Pb3Sn2STe4 (R3m)

The starting structure is that of PbTe (Fm-3m), with 2/5 of the Pb replaced by Sn and 1/5 of the Te replaced by S in one ordered arrangement.

Structure relaxed by r2SCAN in the program VASP. Also run on that structure: the hybrid HSE06 (VASP). Relaxed separately: PBEsol (VASP) and the machine-learned potential PET-OMat-S.

Computing times, on virtual CPUs of a shared Intel Xeon server
Method | k-points | One run
r2SCAN (VASP) | 6×6×6 | 5 min on 2 CPUs
PBEsol (VASP) | 6×6×6 | 5.1 min on 1 CPU
HSE06 (VASP) | 4×4×4 | 20 min on 16 CPUs
PET-OMat-S | n/a | under 1 s on 1 CPU
One run is the wall time to compute the 10-atom cell from scratch, at fixed geometry with those k-points, plus any analysis of its bands, orbitals and charges, which differs between methods.

Spin-orbit coupling is left out of the properties listed below, though the crystal holds Pb and Te. The formation energy's elemental references include the S8 molecule.

Trigonal, R3m (No. 160, hexagonal axes), with a = 4.492 Å, c = 55.636 Å
S 3a (0, 0, 0.7984)
Sn 3a (0, 0, 0.4958), 3a (0, 0, 0.7044)
Te 3a (0, 0, 0.0015), 3a (0, 0, 0.5974), 3a (0, 0, 0.1930), 3a (0, 0, 0.4014)
Pb 3a (0, 0, 0.3026), 3a (0, 0, 0.8985), 3a (0, 0, 0.1070)

The polar vibrations of monochalcogenides of Ge, Sn or Pb are sensitive to the pseudopotential, the basis and, with a narrow gap or none, the k-mesh. Under one functional, two programs can differ on them by tens of cm⁻¹, and even on whether the cell is stable, so a difference between methods needn't come from the functional. At 0 K, PBEsol finds no imaginary vibration at the zone centre, though PET-OMat-S finds a vibration that is very soft or unstable.

Property | Method and value
Band gap (eV) | r2SCAN gives 0.71, HSE06 gives 0.82, PBEsol gives 0.18
Formation energy (eV/atom) | r2SCAN gives −0.425, PBEsol gives −0.361, PET-OMat-S gives −0.378
Volume per atom (Å³) | r2SCAN gives 32.40, PBEsol gives 30.81, PET-OMat-S gives 32.79
Bulk modulus (GPa) | PBEsol gives 48
Harmonic-mean electron mass (m_e) | r2SCAN gives 0.174
Shear modulus (GPa) | PBEsol gives 28
Debye temperature from elasticity (K) | PBEsol gives 203

In r2SCAN the gap is nearly direct; the conduction edge is mainly Pb p, Sn p and Te s.